Relaxed structures: AgBiS2

In AgBiS2, every Ag atom was replaced by Cu or Au. Each began in the structure of AgBiS2, and the atoms and the lattice relaxed within its symmetry.

AgBiS2 (R-3m), unstable to distortion according to a learned potential, relaxed in r2SCAN (VASP):
{"group": "R-3m", "cell": {"a": 4.026, "c": 18.995}, "sites": [["Ag", "3a", 0, 0, 0], ["Bi", "3b", 0, 0, 0.5], ["S", "6c", 0, 0, 0.2526]]}

CuBiS2 (R-3m), unstable to distortion according to a learned potential, relaxed in r2SCAN (VASP):
{"group": "R-3m", "cell": {"a": 3.89, "c": 18.167}, "sites": [["Bi", "3b", 0, 0, 0.5], ["Cu", "3a", 0, 0, 0], ["S", "6c", 0, 0, 0.2617]]}

AuBiS2 (R-3m), unstable to distortion according to a learned potential, relaxed in r2SCAN (VASP):
{"group": "R-3m", "cell": {"a": 4.05, "c": 18.354}, "sites": [["Au", "3a", 0, 0, 0], ["Bi", "3b", 0, 0, 0.5], ["S", "6c", 0, 0, 0.2557]]}

AuBiS2 (R-3m), held on the lattice of AgBiS2, relaxed in r2SCAN (VASP):
{"group": "R-3m", "cell": {"a": 4.026, "c": 18.995}, "sites": [["Au", "3a", 0, 0, 0], ["Bi", "3b", 0, 0, 0.5], ["S", "6c", 0, 0, 0.255]]}

AuBiS2 (R-3m), held on the lattice of AgBiS2, relaxed in PBEsol (VASP):
{"group": "R-3m", "cell": {"a": 3.988, "c": 18.475}, "sites": [["Au", "3a", 0, 0, 0], ["Bi", "3b", 0, 0, 0.5], ["S", "6c", 0, 0, 0.258]]}
